Computed properties of Na2Li2SrP2 (R-3m)

The starting structure is a calculated one, made by putting other elements into a structure from the Materials Project or the Crystallography Open Database and relaxing it with the learned potential PET-OMat.

The geometry is from r2SCAN (VASP, 520 eV cutoff) under symmetry constraints. Single-point runs followed with the hybrid HSE06 (VASP). Values from PBEsol (VASP) follow a separate relaxation.

Computing times, on virtual CPUs of a shared Intel Xeon server
Method | k-points | One run
r2SCAN (VASP) | 9×9×9 | not given
r2SCAN (GPAW) | 9×9×9 | 6.1 min on 8 CPUs
PBEsol (VASP) | 9×9×9 | not given
rSCAN (VASP) | 9×9×9 | not given
HSE06 (VASP) | 8×8×8 | not given
LC-ωPBE (VASP) | 4×4×4 | not given
One run is the wall time to compute the 7-atom cell from scratch, at fixed geometry with those k-points, plus any analysis of its bands, orbitals and charges, which differs between methods. HSE06 (VASP) takes its exact exchange from every second k-point along each axis. Semilocal runs correct the energies, forces and stresses of LC-ωPBE (VASP) for a coarse k-mesh, and a single run's time leaves them out.

The formation energy's elemental references include orthorhombic P.

Property | Method and value
Band gap (eV) | r2SCAN gives 1.51, HSE06 gives 1.81, PBEsol gives 1.04
Formation energy (eV/atom) | r2SCAN gives −0.831, PBEsol gives −0.683
Volume per atom (Å³) | r2SCAN gives 20.79, PBEsol gives 20.49
Harmonic-mean electron mass (m_e) | r2SCAN gives 0.419, PBEsol gives 0.387

In r2SCAN the gap is indirect; the valence edge is mainly P p. LC-ωPBE typically makes a semiconductor's gap 4.5 eV too wide. The hybrid LC-ωPBE in the program VASP disagrees on the band gap, giving 6.20 eV. rMS-RPBEl in the program VASP has no result, as its relaxation didn't settle in 14 steps.

At 0 K, the machine-learned potential MACE-MPA-0 finds no imaginary vibration in a supercell of 28 atoms.

data_Na2Li2SrP2
_symmetry_space_group_name_H-M 'R-3m'
_symmetry_Int_Tables_number 166
_cell_length_a 4.443
_cell_length_b 4.443
_cell_length_c 25.532
_cell_angle_alpha 90
_cell_angle_beta 90
_cell_angle_gamma 120
loop_
_atom_site_label
_atom_site_fract_x
_atom_site_fract_y
_atom_site_fract_z
Li1 0 0 0.4145
Na1 0 0 0.1354
P1 0 0 0.2548
Sr1 0 0 0